Relaxed structures: Nb5MnRh4

In Nb5MnRh4, every Rh atom was replaced by Ir, Pt or Au. Each began in the structure of Nb5MnRh4, and the atoms and the lattice relaxed within its symmetry.

Nb5MnRh4 (P4/mmm), relaxed in HISS:
{"group": "P4/mmm", "cell": {"a": 2.911, "c": 17.941}, "sites": [["Mn", "1d", 0.5, 0.5, 0.5], ["Nb", "1a", 0, 0, 0], ["Nb", "2g", 0, 0, 0.2078], ["Nb", "2g", 0, 0, 0.4141], ["Rh", "2h", 0.5, 0.5, 0.1022], ["Rh", "2h", 0.5, 0.5, 0.3173]]}

Nb5MnIr4 (P4/mmm), relaxed in PBEsol:
{"group": "P4/mmm", "cell": {"a": 2.88, "c": 18.404}, "sites": [["Ir", "2h", 0.5, 0.5, 0.1034], ["Ir", "2h", 0.5, 0.5, 0.3123], ["Mn", "1d", 0.5, 0.5, 0.5], ["Nb", "1a", 0, 0, 0], ["Nb", "2g", 0, 0, 0.2069], ["Nb", "2g", 0, 0, 0.4139]]}

Nb5MnIr4 (P4/mmm), relaxed in HSE06:
{"group": "P4/mmm", "cell": {"a": 2.916, "c": 18.124}, "sites": [["Ir", "2h", 0.5, 0.5, 0.1024], ["Ir", "2h", 0.5, 0.5, 0.3161], ["Mn", "1d", 0.5, 0.5, 0.5], ["Nb", "1a", 0, 0, 0], ["Nb", "2g", 0, 0, 0.2078], ["Nb", "2g", 0, 0, 0.4148]]}

Nb5MnIr4 (P4/mmm), relaxed in HISS:
{"group": "P4/mmm", "cell": {"a": 2.92, "c": 18.011}, "sites": [["Ir", "2h", 0.5, 0.5, 0.1016], ["Ir", "2h", 0.5, 0.5, 0.3176], ["Mn", "1d", 0.5, 0.5, 0.5], ["Nb", "1a", 0, 0, 0], ["Nb", "2g", 0, 0, 0.208], ["Nb", "2g", 0, 0, 0.4147]]}

Nb5MnPt4 (P4/mmm), relaxed in PBEsol:
{"group": "P4/mmm", "cell": {"a": 2.818, "c": 19.572}, "sites": [["Mn", "1d", 0.5, 0.5, 0.5], ["Nb", "1a", 0, 0, 0], ["Nb", "2g", 0, 0, 0.2065], ["Nb", "2g", 0, 0, 0.416], ["Pt", "2h", 0.5, 0.5, 0.1036], ["Pt", "2h", 0.5, 0.5, 0.3084]]}

Nb5MnPt4 (P4/mmm), relaxed in HSE06:
{"group": "P4/mmm", "cell": {"a": 2.831, "c": 19.609}, "sites": [["Mn", "1d", 0.5, 0.5, 0.5], ["Nb", "1a", 0, 0, 0], ["Nb", "2g", 0, 0, 0.2069], ["Nb", "2g", 0, 0, 0.4173], ["Pt", "2h", 0.5, 0.5, 0.1039], ["Pt", "2h", 0.5, 0.5, 0.3088]]}

Nb5MnPt4 (P4/mmm), relaxed in HISS:
{"group": "P4/mmm", "cell": {"a": 2.824, "c": 19.605}, "sites": [["Mn", "1d", 0.5, 0.5, 0.5], ["Nb", "1a", 0, 0, 0], ["Nb", "2g", 0, 0, 0.2069], ["Nb", "2g", 0, 0, 0.4169], ["Pt", "2h", 0.5, 0.5, 0.104], ["Pt", "2h", 0.5, 0.5, 0.3092]]}

Nb5MnAu4 (P4/mmm), relaxed in PBEsol:
{"group": "P4/mmm", "cell": {"a": 2.864, "c": 20.015}, "sites": [["Au", "2h", 0.5, 0.5, 0.1033], ["Au", "2h", 0.5, 0.5, 0.3104], ["Mn", "1d", 0.5, 0.5, 0.5], ["Nb", "1a", 0, 0, 0], ["Nb", "2g", 0, 0, 0.2075], ["Nb", "2g", 0, 0, 0.4198]]}

Nb5MnAu4 (P4/mmm), relaxed in HSE06:
{"group": "P4/mmm", "cell": {"a": 2.896, "c": 19.968}, "sites": [["Au", "2h", 0.5, 0.5, 0.1035], ["Au", "2h", 0.5, 0.5, 0.3102], ["Mn", "1d", 0.5, 0.5, 0.5], ["Nb", "1a", 0, 0, 0], ["Nb", "2g", 0, 0, 0.208], ["Nb", "2g", 0, 0, 0.421]]}

Nb5MnAu4 (P4/mmm), relaxed in HISS:
{"group": "P4/mmm", "cell": {"a": 2.893, "c": 19.983}, "sites": [["Au", "2h", 0.5, 0.5, 0.1034], ["Au", "2h", 0.5, 0.5, 0.3101], ["Mn", "1d", 0.5, 0.5, 0.5], ["Nb", "1a", 0, 0, 0], ["Nb", "2g", 0, 0, 0.2078], ["Nb", "2g", 0, 0, 0.4205]]}

Nb5MnPt4 (P4/mmm), held on the lattice of Nb5MnRh4, relaxed in r2SCAN:
{"group": "P4/mmm", "cell": {"a": 2.9, "c": 18.32}, "sites": [["Mn", "1d", 0.5, 0.5, 0.5], ["Nb", "1a", 0, 0, 0], ["Nb", "2g", 0, 0, 0.2071], ["Nb", "2g", 0, 0, 0.4162], ["Pt", "2h", 0.5, 0.5, 0.1047], ["Pt", "2h", 0.5, 0.5, 0.3118]]}

Nb5MnPt4 (P4/mmm), held on the lattice of Nb5MnRh4, relaxed in PBEsol:
{"group": "P4/mmm", "cell": {"a": 2.874, "c": 18.271}, "sites": [["Mn", "1d", 0.5, 0.5, 0.5], ["Nb", "1a", 0, 0, 0], ["Nb", "2g", 0, 0, 0.2069], ["Nb", "2g", 0, 0, 0.4162], ["Pt", "2h", 0.5, 0.5, 0.1044], ["Pt", "2h", 0.5, 0.5, 0.311]]}

Nb5MnPt4 (P4/mmm), held on the lattice of Nb5MnRh4, relaxed in HSE06:
{"group": "P4/mmm", "cell": {"a": 2.901, "c": 18.106}, "sites": [["Mn", "1d", 0.5, 0.5, 0.5], ["Nb", "1a", 0, 0, 0], ["Nb", "2g", 0, 0, 0.2078], ["Nb", "2g", 0, 0, 0.4171], ["Pt", "2h", 0.5, 0.5, 0.1054], ["Pt", "2h", 0.5, 0.5, 0.3133]]}

Nb5MnPt4 (P4/mmm), held on the lattice of Nb5MnRh4, relaxed in HISS:
{"group": "P4/mmm", "cell": {"a": 2.911, "c": 17.948}, "sites": [["Mn", "1d", 0.5, 0.5, 0.5], ["Nb", "1a", 0, 0, 0], ["Nb", "2g", 0, 0, 0.2088], ["Nb", "2g", 0, 0, 0.4175], ["Pt", "2h", 0.5, 0.5, 0.1061], ["Pt", "2h", 0.5, 0.5, 0.3158]]}
